CsSnCl3 (I4/mcm)

This crystal was built from CsPbBr3 (I4/mcm) by replacing Pb by Sn, then replacing Br by Cl.

Structure relaxed by HSE06 in our DFT code. Relaxed separately: r2SCAN (our DFT code) and the machine-learned potential MACE-MPA-0.

Computing times, on virtual CPUs of a shared AMD EPYC server
Method | k-points | One run
HSE06 (our DFT code) | 4×4×4 | 92 s on 2 CPUs
HSE06 (VASP) | 2×2×2 | not given
r2SCAN (our DFT code) | 4×4×4 | 45 s on 1 CPU
rSCAN (VASP) | 4×4×4 | not given
SCAN+rVV10 (VASP) | 4×4×4 | not given
PBEsol0 (our DFT code) | 2×2×2 | 53 s on 1 CPU
MACE-MPA-0 | n/a | under 1 s on 1 CPU
One run is the wall time to compute the 10-atom cell from scratch, at fixed geometry with those k-points, plus any analysis of its bands, orbitals and charges, which differs between methods. Semilocal runs correct the energies, forces and stresses of HSE06 (VASP) and PBEsol0 (our DFT code) for a coarse k-mesh, and a single run's time leaves them out.

data_CsSnCl3
_symmetry_space_group_name_H-M 'I4/mcm'
_symmetry_Int_Tables_number 140
_cell_length_a 7.853
_cell_length_b 7.853
_cell_length_c 11.28
_cell_angle_alpha 90
_cell_angle_beta 90
_cell_angle_gamma 90
loop_
_atom_site_label
_atom_site_fract_x
_atom_site_fract_y
_atom_site_fract_z
Cl1 0 0 0.25
Cl2 0.292 0.208 0
Cs1 0 0.5 0.25
Sn1 0 0 0

Sn has 6 Cl at 2.82 Å.

At 0 K, HSE06 finds it unstable, with imaginary vibration at the zone centre (down to 98i cm⁻¹).

Property | Method and value
Band gap (eV) | HSE06 gives 1.62, r2SCAN gives 1.15
Formation energy (eV/atom) | HSE06 gives −1.511, r2SCAN gives −1.641, MACE-MPA-0 gives −1.574
Volume per atom (Å³) | HSE06 gives 34.78, r2SCAN gives 34.22, MACE-MPA-0 gives 35.31
Harmonic-mean electron mass (m_e) | r2SCAN gives 0.210
Harmonic-mean hole mass (m_e) | r2SCAN gives 0.13
Highest TO phonon at Γ (cm⁻¹) | HSE06 gives 237, r2SCAN gives 239, MACE-MPA-0 gives 280

In HSE06 the gap is direct; the valence edge is mainly Cl p and Sn s; the conduction edge is mainly Sn p. Local-orbital LDA in the program CP2K disagrees on the band gap, giving 0.52 eV.

A sample of this composition has been made, with a cell that fits Pm-3m (Karmakar et al., 2020).